Computed properties of TaMo2SnSe4S4 (P3m1)

TaMo2SnSe4S4 was modelled from TaMo2SnS8 (P-6m2; itself made from MoS2 by substitution) by replacing 50% of the S by Se in an ordered pattern.

How was it computed?
Structure relaxed by PBE+D3(BJ) in the program GPAW. Relaxed separately: LDA (our DFT code).

Computing times, on virtual CPUs of a shared Intel Xeon (Granite Rapids) server
Method | k-points | One run
PBE+D3(BJ) (GPAW) | 11×11×2 | not given
LDA (our DFT code) | 11×11×2 | 88 s on 1 CPU
r2SCAN (our DFT code) | 11×11×2 | 2.1 min on 1 CPU
One run is the wall time to compute the 12-atom cell from scratch, at fixed geometry with those k-points, plus any analysis of its bands, orbitals and charges, which differs between methods.

The density of states is a broadened average over interpolated bands, and can be 20% or more from the value at the Fermi level itself. The formation energy's elemental references include the S8 molecule.

What does the calculation predict?
Formation energy (eV/atom): PBE+D3(BJ) gives −0.648, LDA gives −0.681
Volume per atom (Å³): PBE+D3(BJ) gives 19.94, LDA gives 19.47
Density of states within 0.4 eV of E_F (states/eV per atom): PBE+D3(BJ) gives 0.32, LDA gives 0.32

It has no band gap in PBE+D3(BJ), and the states at the Fermi level are mainly Ta d and Se p.

What is known of its stability?
Its PBE+D3(BJ) energy of mixing from TaMo2SnS8 and TaMo2SnSe8 in the P-6m2 structure is +3 meV/atom.

Where are the atoms?
Trigonal, P3m1 (No. 156), with a = 3.339 Å, c = 24.787 Å
Se 1b (1/3, 2/3, 0.9257), 1a (0, 0, 0.6820), 1b (1/3, 2/3, 0.4332), 1a (0, 0, 0.1877)
S 1a (0, 0, 0.8092), 1b (1/3, 2/3, 0.0708), 1a (0, 0, 0.3150), 1b (1/3, 2/3, 0.5648)
Mo 1b (1/3, 2/3, 0.7494), 1b (1/3, 2/3, 0.2550)
Sn 1a (0, 0, 0.0043)
Ta 1a (0, 0, 0.5030)